Relaxed structures: Ti3AuC

In Ti3AuC, one Ti atom in 21 was replaced by Mg or Hf. All runs used one cell of 35 atoms, in which the atoms and the lattice relaxed.

Mg substituting for Ti in Ti3AuC (Pm-3m), 1 in 21, relaxed in r2SCAN:
35
Lattice="4.171 -4.1646 -4.1645 -4.1727 -0.0011 -8.3297 8.3445 4.1662 0.001" pbc="T T T"
Mg -0.001 -2.083 -10.412
C 2.12 -2.083 -10.41
Ti 4.197 -2.062 -10.391
Ti 6.284 0.011 -10.411
Ti 2.053 -2.087 -8.336
Au 0.003 0.035 -8.289
Au 4.174 -0.001 -8.336
Au 8.343 -0.029 -8.294
Ti 2.086 2.082 -8.329
Ti 6.284 2.091 -8.338
Ti 4.171 -2.082 -6.281
Ti -2.1 0.007 -6.257
Ti 2.086 -0.003 -6.251
Ti 4.176 2.075 -6.274
C 6.26 2.086 -6.251
C 2.085 -2.083 -6.247
C 6.255 -2.085 -6.242
Ti 6.257 0.001 -6.246
Ti 10.429 0.005 -6.242
C 2.098 2.086 -6.246
Ti 8.344 2.083 -6.212
Ti 2.117 -2.078 -4.157
Ti 6.231 -2.09 -4.155
Au 0 0 -4.165
Au 4.172 0.03 -4.199
Au 8.34 0.003 -4.157
Ti 2.113 2.078 -4.163
Ti 6.231 2.088 -4.166
Ti 2.099 -0.008 -2.073
Ti 6.231 -0.01 -2.082
Ti 4.168 2.091 -2.055
C 6.246 2.08 -2.083
Ti 8.317 2.063 -2.102
C 10.395 2.084 -2.083
Au 8.341 4.131 -0.039

Mg substituting for Ti in Ti3AuC (Pm-3m), 1 in 21, relaxed in PBEsol:
35
Lattice="4.1434 -4.1374 -4.1371 -4.1449 -0.001 -8.2747 8.2889 4.1385 0.0009" pbc="T T T"
Mg -0.001 -2.069 -10.343
C 2.108 -2.07 -10.342
Ti 4.17 -2.047 -10.321
Ti 6.243 0.008 -10.343
Ti 2.037 -2.073 -8.279
Au 4.147 -0.001 -8.282
Ti 2.072 2.068 -8.274
Ti 6.246 2.076 -8.28
Au 0.002 0.037 -8.231
Au 8.288 -0.03 -8.237
C 2.071 -2.069 -6.206
Ti 4.143 -2.068 -6.245
C 6.213 -2.072 -6.202
Ti -2.087 0.005 -6.214
Ti 2.071 -0.003 -6.21
Ti 6.216 0 -6.205
Ti 10.361 0.004 -6.201
C 2.084 2.072 -6.205
Ti 4.148 2.059 -6.235
C 6.218 2.072 -6.209
Ti 8.289 2.068 -6.165
Au 4.144 0.031 -4.173
Ti 2.106 -2.065 -4.133
Ti 6.186 -2.075 -4.131
Au 0 0 -4.137
Au 8.285 0.002 -4.128
Ti 2.101 2.064 -4.136
Ti 6.188 2.074 -4.138
Ti 2.086 -0.006 -2.06
Ti 6.188 -0.008 -2.068
Ti 8.262 2.048 -2.089
C 6.204 2.066 -2.069
C 10.323 2.07 -2.069
Ti 4.14 2.079 -2.038
Au 8.286 4.101 -0.042

Hf substituting for Ti in Ti3AuC (Pm-3m), 1 in 21, relaxed in r2SCAN:
35
Lattice="4.2009 -4.1665 -4.1664 -4.2014 -0.0007 -8.3327 8.403 4.1675 0.0003" pbc="T T T"
Hf 0 -2.084 -10.416
C 2.179 -2.085 -10.415
Ti 4.242 -2.099 -10.422
Ti 2.166 0.002 -10.419
Ti 6.237 -0.002 -10.412
Ti 2.176 -2.084 -8.326
Ti 6.287 -2.082 -8.327
Au 0.012 0.003 -8.331
Au 4.203 0 -8.322
Au 8.402 -0.008 -8.326
Ti 2.101 2.083 -8.333
Ti 6.237 2.085 -8.326
Ti 0.002 -2.087 -6.301
Ti 10.49 0.001 -6.253
C 2.1 -2.083 -6.25
Ti 4.198 -2.08 -6.198
C 6.298 -2.081 -6.249
Ti -2.041 -0.007 -6.25
Ti 2.114 0 -6.246
Ti 6.302 0 -6.249
C 2.124 2.083 -6.247
Ti 4.206 2.117 -6.231
C 6.306 2.082 -6.25
Ti 2.025 -2.083 -4.173
Ti 6.366 -2.085 -4.172
Au 0 0 -4.166
Au 4.202 0.009 -4.173
Au 8.401 0 -4.177
Au 12.591 -0.002 -4.168
Ti 6.317 2.083 -4.171
Ti 2.04 0.006 -2.083
Ti 4.197 2.05 -2.101
C 6.279 2.084 -2.085
Ti 8.361 2.1 -2.077
C 10.425 2.085 -2.084

Hf substituting for Ti in Ti3AuC (Pm-3m), 1 in 21, relaxed in PBEsol:
35
Lattice="4.1731 -4.1387 -4.1386 -4.1734 -0.0009 -8.2766 8.3471 4.1394 0.0003" pbc="T T T"
Ti 4.217 -2.086 -10.354
Hf 0 -2.07 -10.346
C 2.168 -2.071 -10.345
Ti 2.153 0.002 -10.35
Ti 6.194 -0.002 -10.342
Ti 2.163 -2.07 -8.271
Ti 6.243 -2.069 -8.272
Au 0.014 0.003 -8.275
Au 4.175 0 -8.264
Au 8.346 -0.01 -8.268
Ti 2.087 2.069 -8.276
Ti 6.195 2.071 -8.271
Ti 0.003 -2.071 -6.26
C 2.087 -2.07 -6.208
Ti 4.17 -2.068 -6.155
C 6.256 -2.067 -6.207
Ti -2.027 -0.006 -6.208
Ti 2.101 -0.001 -6.203
Ti 6.26 0 -6.207
Ti 10.42 0.001 -6.211
C 2.112 2.069 -6.205
Ti 4.18 2.104 -6.188
C 6.265 2.067 -6.208
Au 8.345 0 -4.151
Ti 2.01 -2.069 -4.144
Ti 6.325 -2.071 -4.144
Au 0 0 -4.138
Au 4.174 0.01 -4.146
Au 12.506 -0.003 -4.14
Ti 6.277 2.069 -4.143
Ti 2.027 0.006 -2.068
Ti 4.168 2.035 -2.088
C 6.235 2.07 -2.071
Ti 8.303 2.086 -2.061
C 10.352 2.071 -2.07
